Relaxed structures: TaS2

In TaS2, one Ta atom in 8 was replaced by Sc, V or Bi. All runs used one cell of 24 atoms, in which the atoms and the lattice relaxed.

Sc substituting for Ta in TaS2 (R-3m), 1 in 8, relaxed in rVV10:
{"group": "R3m", "cell": {"a": 6.897, "c": 35.813}, "sites": [["S", "3a", 0, 0, 0.1266], ["S", "3a", 0, 0, 0.2915], ["S", "3a", 0, 0, 0.7084], ["S", "3a", 0, 0, 0.8733], ["S", "9b", 0.0077, 0.5039, 0.8736], ["S", "9b", 0.1668, 0.3337, 0.4601], ["S", "9b", 0.1669, 0.3337, 0.0418], ["S", "9b", 0.1708, 0.3416, 0.6246], ["Sc", "3a", 0, 0, 0.5826], ["Ta", "3a", 0, 0, 0.4178], ["Ta", "9b", 0, 0.5, 0.5824], ["Ta", "9b", 0.1667, 0.3334, 0.7509]]}

V substituting for Ta in TaS2 (R-3m), 1 in 8, spin-polarized, relaxed in rVV10:
{"group": "R3m", "cell": {"a": 6.818, "c": 35.89}, "sites": [["S", "3a", 0, 0, 0.1271], ["S", "3a", 0, 0, 0.292], ["S", "3a", 0, 0, 0.7081], ["S", "3a", 0, 0, 0.8728], ["S", "9b", 0.0043, 0.5022, 0.1258], ["S", "9b", 0.1667, 0.3335, 0.6253], ["S", "9b", 0.1667, 0.3335, 0.2062], ["S", "9b", 0.1691, 0.3382, 0.0428], ["Ta", "3a", 0, 0, 0.5824], ["Ta", "9b", 0.1667, 0.3335, 0.7509], ["Ta", "9b", 0.1667, 0.3335, 0.9157], ["V", "3a", 0, 0, 0.4177]]}

Bi substituting for Ta in TaS2 (R-3m), 1 in 8, relaxed in rVV10:
{"group": "R3m", "cell": {"a": 7.043, "c": 35.593}, "sites": [["Bi", "3a", 0, 0, 0.5833], ["S", "3a", 0, 0, 0.1259], ["S", "3a", 0, 0, 0.2906], ["S", "3a", 0, 0, 0.7088], ["S", "3a", 0, 0, 0.8739], ["S", "9b", 0.0269, 0.5134, 0.8724], ["S", "9b", 0.1668, 0.3337, 0.4595], ["S", "9b", 0.1669, 0.3338, 0.0425], ["S", "9b", 0.1813, 0.3627, 0.6258], ["Ta", "3a", 0, 0, 0.4178], ["Ta", "9b", 0.0005, 0.5002, 0.4175], ["Ta", "9b", 0.1669, 0.3339, 0.9155]]}
